Relaxed structures: NiAg2In3

In NiAg2In3, every In atom was replaced by Al or Sn. Each began in the structure of NiAg2In3, and the atoms and the lattice relaxed within its symmetry.

NiAg2In3 (P3m1), unstable to distortion according to a learned potential, relaxed in r2SCAN (VASP):
{"group": "P3m1", "cell": {"a": 3.194, "c": 13.416}, "sites": [["Ag", "1c", "2/3", "1/3", 0.0634], ["Ag", "1c", "2/3", "1/3", 0.4072], ["In", "1a", 0, 0, 0.2339], ["In", "1a", 0, 0, 0.5846], ["In", "1c", "2/3", "1/3", 0.7885], ["Ni", "1a", 0, 0, 0.9223]]}

NiAg2In3 (P3m1), unstable to distortion according to a learned potential, relaxed in optPBE-vdW (VASP):
{"group": "P3m1", "cell": {"a": 3.26, "c": 13.641}, "sites": [["Ag", "1c", "2/3", "1/3", 0.0626], ["Ag", "1c", "2/3", "1/3", 0.4064], ["In", "1a", 0, 0, 0.2333], ["In", "1a", 0, 0, 0.5846], ["In", "1c", "2/3", "1/3", 0.7899], ["Ni", "1a", 0, 0, 0.9233]]}

NiAg2Al3 (P3m1), relaxed in optPBE-vdW (VASP):
{"group": "P3m1", "cell": {"a": 2.908, "c": 13.045}, "sites": [["Ag", "1c", "2/3", "1/3", 0.0707], ["Ag", "1c", "2/3", "1/3", 0.4184], ["Al", "1a", 0, 0, 0.2423], ["Al", "1a", 0, 0, 0.5954], ["Al", "1c", "2/3", "1/3", 0.771], ["Ni", "1a", 0, 0, 0.9023]]}

NiAg2Sn3 (P3m1), unstable to distortion according to a learned potential, relaxed in PBEsol (VASP):
{"group": "P3m1", "cell": {"a": 3.294, "c": 12.98}, "sites": [["Ag", "1c", "2/3", "1/3", 0.0619], ["Ag", "1c", "2/3", "1/3", 0.4047], ["Ni", "1a", 0, 0, 0.9241], ["Sn", "1a", 0, 0, 0.2317], ["Sn", "1a", 0, 0, 0.5809], ["Sn", "1c", "2/3", "1/3", 0.7966]]}

NiAg2Sn3 (P3m1), unstable to distortion according to a learned potential, relaxed in optPBE-vdW (VASP):
{"group": "P3m1", "cell": {"a": 3.421, "c": 13.16}, "sites": [["Ag", "1c", "2/3", "1/3", 0.0602], ["Ag", "1c", "2/3", "1/3", 0.4049], ["Ni", "1a", 0, 0, 0.9234], ["Sn", "1a", 0, 0, 0.2312], ["Sn", "1a", 0, 0, 0.5806], ["Sn", "1c", "2/3", "1/3", 0.7996]]}

NiAg2Al3 (P3m1), held on the lattice of NiAg2In3, relaxed in r2SCAN (VASP):
{"group": "P3m1", "cell": {"a": 3.194, "c": 13.418}, "sites": [["Ag", "1c", "2/3", "1/3", 0.0677], ["Ag", "1c", "2/3", "1/3", 0.4083], ["Al", "1a", 0, 0, 0.2359], ["Al", "1a", 0, 0, 0.5961], ["Al", "1c", "2/3", "1/3", 0.7877], ["Ni", "1a", 0, 0, 0.9044]]}

NiAg2Al3 (P3m1), held on the lattice of NiAg2In3, relaxed in PBEsol (VASP):
{"group": "P3m1", "cell": {"a": 3.154, "c": 13.323}, "sites": [["Ag", "1c", "2/3", "1/3", 0.0698], ["Ag", "1c", "2/3", "1/3", 0.4077], ["Al", "1a", 0, 0, 0.2359], ["Al", "1a", 0, 0, 0.591], ["Al", "1c", "2/3", "1/3", 0.7876], ["Ni", "1a", 0, 0, 0.908]]}

NiAg2Al3 (P3m1), held on the lattice of NiAg2In3, relaxed in optPBE-vdW (VASP):
{"group": "P3m1", "cell": {"a": 3.26, "c": 13.643}, "sites": [["Ag", "1c", "2/3", "1/3", 0.0679], ["Ag", "1c", "2/3", "1/3", 0.3772], ["Al", "1a", 0, 0, 0.2229], ["Al", "1a", 0, 0, 0.6167], ["Al", "1c", "2/3", "1/3", 0.8019], ["Ni", "1a", 0, 0, 0.9135]]}
